Relaxed structures: AgIn2

Biaxial strain was applied to AgIn2 in the (100) plane. Positive strain is tensile. The atoms and the rest of the lattice relaxed, so that the only stress is the imposed one.

AgIn2 (I4/mcm), relaxed in PBEsol (GPAW):
{"group": "I4/mcm", "cell": {"a": 6.809, "c": 5.588}, "sites": [["Ag", "4a", 0, 0, 0.25], ["In", "8h", 0.1547, 0.3453, 0.5]]}

AgIn2 (I4/mcm), +1.2% biaxial strain in the (100) plane, relaxed in PBEsol (GPAW):
{"group": "Ibam", "cell": {"a": 6.728, "b": 6.888, "c": 5.657}, "sites": [["Ag", "4a", 0, 0, 0.25], ["In", "8j", 0.1536, 0.3429, 0.5]]}

AgIn2 (I4/mcm), +2.4% biaxial strain in the (100) plane, relaxed in PBEsol (GPAW):
{"group": "Ibam", "cell": {"a": 6.641, "b": 6.97, "c": 5.724}, "sites": [["Ag", "4a", 0, 0, 0.25], ["In", "8j", 0.1521, 0.3406, 0.5]]}

AgIn2 (I4/mcm), +3.6% biaxial strain in the (100) plane, relaxed in PBEsol (GPAW):
{"group": "Ibam", "cell": {"a": 6.538, "b": 7.051, "c": 5.791}, "sites": [["Ag", "4a", 0, 0, 0.25], ["In", "8j", 0.1503, 0.3381, 0.5]]}

AgIn2 (I4/mcm), +3.6% biaxial strain in the (100) plane, other dimensions held, relaxed in PBEsol (GPAW):
{"group": "Ibam", "cell": {"a": 6.806, "b": 7.051, "c": 5.791}, "sites": [["Ag", "4a", 0, 0, 0.25], ["In", "8j", 0.1537, 0.3413, 0.5]]}
